Relaxed structures: HfPd9Sn2

In HfPd9Sn2, every Sn atom was replaced by Si or Ga. Each began in the structure of HfPd9Sn2, and the atoms and the lattice relaxed within its symmetry.

HfPd9Sn2 (P4/mmm), relaxed in r2SCAN (our DFT code):
{"group": "P4/mmm", "cell": {"a": 3.995, "c": 11.989}, "sites": [["Hf", "1a", 0, 0, 0], ["Pd", "1c", 0.5, 0.5, 0], ["Pd", "2e", 0, 0.5, 0.5], ["Pd", "2h", 0.5, 0.5, 0.3326], ["Pd", "4i", 0, 0.5, 0.1633], ["Sn", "2g", 0, 0, 0.3336]]}

HfPd9Sn2 (P4/mmm), relaxed in PBEsol (our DFT code):
{"group": "P4/mmm", "cell": {"a": 3.968, "c": 11.903}, "sites": [["Hf", "1a", 0, 0, 0], ["Pd", "1c", 0.5, 0.5, 0], ["Pd", "2e", 0, 0.5, 0.5], ["Pd", "2h", 0.5, 0.5, 0.3328], ["Pd", "4i", 0, 0.5, 0.1637], ["Sn", "2g", 0, 0, 0.3334]]}

HfPd9Sn2 (P4/mmm), relaxed in LDA (VASP):
{"group": "P4/mmm", "cell": {"a": 3.937, "c": 11.809}, "sites": [["Hf", "1a", 0, 0, 0], ["Pd", "1c", 0.5, 0.5, 0], ["Pd", "2e", 0, 0.5, 0.5], ["Pd", "2h", 0.5, 0.5, 0.3327], ["Pd", "4i", 0, 0.5, 0.1633], ["Sn", "2g", 0, 0, 0.3332]]}

HfPd9Sn2 (P4/mmm), relaxed in BEEF-vdW (VASP):
{"group": "P4/mmm", "cell": {"a": 4.057, "c": 12.195}, "sites": [["Hf", "1a", 0, 0, 0], ["Pd", "1c", 0.5, 0.5, 0], ["Pd", "2e", 0, 0.5, 0.5], ["Pd", "2h", 0.5, 0.5, 0.332], ["Pd", "4i", 0, 0.5, 0.162], ["Sn", "2g", 0, 0, 0.3331]]}

HfPd9Sn2 (P4/mmm), relaxed in HSE06 (our DFT code):
{"group": "P4/mmm", "cell": {"a": 3.992, "c": 11.986}, "sites": [["Hf", "1a", 0, 0, 0], ["Pd", "1c", 0.5, 0.5, 0], ["Pd", "2e", 0, 0.5, 0.5], ["Pd", "2h", 0.5, 0.5, 0.3327], ["Pd", "4i", 0, 0.5, 0.1636], ["Sn", "2g", 0, 0, 0.3339]]}

HfPd9Sn2 (P4/mmm), relaxed in HISS (our DFT code):
{"group": "P4/mmm", "cell": {"a": 3.985, "c": 11.96}, "sites": [["Hf", "1a", 0, 0, 0], ["Pd", "1c", 0.5, 0.5, 0], ["Pd", "2e", 0, 0.5, 0.5], ["Pd", "2h", 0.5, 0.5, 0.3326], ["Pd", "4i", 0, 0.5, 0.1638], ["Sn", "2g", 0, 0, 0.3341]]}

HfPd9Si2 (P4/mmm), unstable to distortion according to a learned potential, relaxed in PBEsol (our DFT code):
{"group": "P4/mmm", "cell": {"a": 3.879, "c": 11.521}, "sites": [["Hf", "1a", 0, 0, 0], ["Pd", "1c", 0.5, 0.5, 0], ["Pd", "2e", 0, 0.5, 0.5], ["Pd", "2h", 0.5, 0.5, 0.3378], ["Pd", "4i", 0, 0.5, 0.1743], ["Si", "2g", 0, 0, 0.3383]]}

HfPd9Si2 (P4/mmm), unstable to distortion according to a learned potential, relaxed in LDA (VASP):
{"group": "P4/mmm", "cell": {"a": 3.85, "c": 11.446}, "sites": [["Hf", "1a", 0, 0, 0], ["Pd", "1c", 0.5, 0.5, 0], ["Pd", "2e", 0, 0.5, 0.5], ["Pd", "2h", 0.5, 0.5, 0.3375], ["Pd", "4i", 0, 0.5, 0.1736], ["Si", "2g", 0, 0, 0.3381]]}

HfPd9Si2 (P4/mmm), unstable to distortion according to a learned potential, relaxed in BEEF-vdW (VASP):
{"group": "P4/mmm", "cell": {"a": 3.956, "c": 11.774}, "sites": [["Hf", "1a", 0, 0, 0], ["Pd", "1c", 0.5, 0.5, 0], ["Pd", "2e", 0, 0.5, 0.5], ["Pd", "2h", 0.5, 0.5, 0.3373], ["Pd", "4i", 0, 0.5, 0.1734], ["Si", "2g", 0, 0, 0.3393]]}

HfPd9Si2 (P4/mmm), unstable to distortion according to a learned potential, relaxed in HISS (our DFT code):
{"group": "P4/mmm", "cell": {"a": 3.895, "c": 11.565}, "sites": [["Hf", "1a", 0, 0, 0], ["Pd", "1c", 0.5, 0.5, 0], ["Pd", "2e", 0, 0.5, 0.5], ["Pd", "2h", 0.5, 0.5, 0.3377], ["Pd", "4i", 0, 0.5, 0.1743], ["Si", "2g", 0, 0, 0.3406]]}

HfPd9Ga2 (P4/mmm), unstable to distortion according to a learned potential, relaxed in PBEsol (our DFT code):
{"group": "P4/mmm", "cell": {"a": 3.915, "c": 11.554}, "sites": [["Ga", "2g", 0, 0, 0.3403], ["Hf", "1a", 0, 0, 0], ["Pd", "1c", 0.5, 0.5, 0], ["Pd", "2e", 0, 0.5, 0.5], ["Pd", "2h", 0.5, 0.5, 0.3353], ["Pd", "4i", 0, 0.5, 0.1711]]}

HfPd9Ga2 (P4/mmm), unstable to distortion according to a learned potential, relaxed in LDA (VASP):
{"group": "P4/mmm", "cell": {"a": 3.881, "c": 11.462}, "sites": [["Ga", "2g", 0, 0, 0.3402], ["Hf", "1a", 0, 0, 0], ["Pd", "1c", 0.5, 0.5, 0], ["Pd", "2e", 0, 0.5, 0.5], ["Pd", "2h", 0.5, 0.5, 0.3353], ["Pd", "4i", 0, 0.5, 0.1709]]}

HfPd9Ga2 (P4/mmm), unstable to distortion according to a learned potential, relaxed in BEEF-vdW (VASP):
{"group": "P4/mmm", "cell": {"a": 4.005, "c": 11.824}, "sites": [["Ga", "2g", 0, 0, 0.3407], ["Hf", "1a", 0, 0, 0], ["Pd", "1c", 0.5, 0.5, 0], ["Pd", "2e", 0, 0.5, 0.5], ["Pd", "2h", 0.5, 0.5, 0.3341], ["Pd", "4i", 0, 0.5, 0.1691]]}

HfPd9Ga2 (P4/mmm), unstable to distortion according to a learned potential, relaxed in HSE06 (our DFT code):
{"group": "P4/mmm", "cell": {"a": 3.949, "c": 11.628}, "sites": [["Ga", "2g", 0, 0, 0.3417], ["Hf", "1a", 0, 0, 0], ["Pd", "1c", 0.5, 0.5, 0], ["Pd", "2e", 0, 0.5, 0.5], ["Pd", "2h", 0.5, 0.5, 0.3341], ["Pd", "4i", 0, 0.5, 0.17]]}

HfPd9Ga2 (P4/mmm), unstable to distortion according to a learned potential, relaxed in HISS (our DFT code):
{"group": "P4/mmm", "cell": {"a": 3.942, "c": 11.621}, "sites": [["Ga", "2g", 0, 0, 0.3421], ["Hf", "1a", 0, 0, 0], ["Pd", "1c", 0.5, 0.5, 0], ["Pd", "2e", 0, 0.5, 0.5], ["Pd", "2h", 0.5, 0.5, 0.3339], ["Pd", "4i", 0, 0.5, 0.1699]]}

HfPd9Ga2 (P4/mmm), held on the lattice of HfPd9Sn2, relaxed in r2SCAN (our DFT code):
{"group": "P4/mmm", "cell": {"a": 3.995, "c": 11.989}, "sites": [["Ga", "2g", 0, 0, 0.3429], ["Hf", "1a", 0, 0, 0], ["Pd", "1c", 0.5, 0.5, 0], ["Pd", "2e", 0, 0.5, 0.5], ["Pd", "2h", 0.5, 0.5, 0.3337], ["Pd", "4i", 0, 0.5, 0.1685]]}

HfPd9Ga2 (P4/mmm), held on the lattice of HfPd9Sn2, relaxed in PBEsol (our DFT code):
{"group": "P4/mmm", "cell": {"a": 3.968, "c": 11.903}, "sites": [["Ga", "2g", 0, 0, 0.3412], ["Hf", "1a", 0, 0, 0], ["Pd", "1c", 0.5, 0.5, 0], ["Pd", "2e", 0, 0.5, 0.5], ["Pd", "2h", 0.5, 0.5, 0.3344], ["Pd", "4i", 0, 0.5, 0.1693]]}

HfPd9Ga2 (P4/mmm), held on the lattice of HfPd9Sn2, relaxed in LDA (VASP):
{"group": "P4/mmm", "cell": {"a": 3.937, "c": 11.81}, "sites": [["Ga", "2g", 0, 0, 0.3412], ["Hf", "1a", 0, 0, 0], ["Pd", "1c", 0.5, 0.5, 0], ["Pd", "2e", 0, 0.5, 0.5], ["Pd", "2h", 0.5, 0.5, 0.3343], ["Pd", "4i", 0, 0.5, 0.1691]]}

HfPd9Ga2 (P4/mmm), held on the lattice of HfPd9Sn2, relaxed in BEEF-vdW (VASP):
{"group": "P4/mmm", "cell": {"a": 4.057, "c": 12.195}, "sites": [["Ga", "2g", 0, 0, 0.3417], ["Hf", "1a", 0, 0, 0], ["Pd", "1c", 0.5, 0.5, 0], ["Pd", "2e", 0, 0.5, 0.5], ["Pd", "2h", 0.5, 0.5, 0.3328], ["Pd", "4i", 0, 0.5, 0.1665]]}

HfPd9Ga2 (P4/mmm), held on the lattice of HfPd9Sn2, relaxed in HISS (our DFT code):
{"group": "P4/mmm", "cell": {"a": 3.985, "c": 11.96}, "sites": [["Ga", "2g", 0, 0, 0.3438], ["Hf", "1a", 0, 0, 0], ["Pd", "1c", 0.5, 0.5, 0], ["Pd", "2e", 0, 0.5, 0.5], ["Pd", "2h", 0.5, 0.5, 0.3326], ["Pd", "4i", 0, 0.5, 0.1676]]}
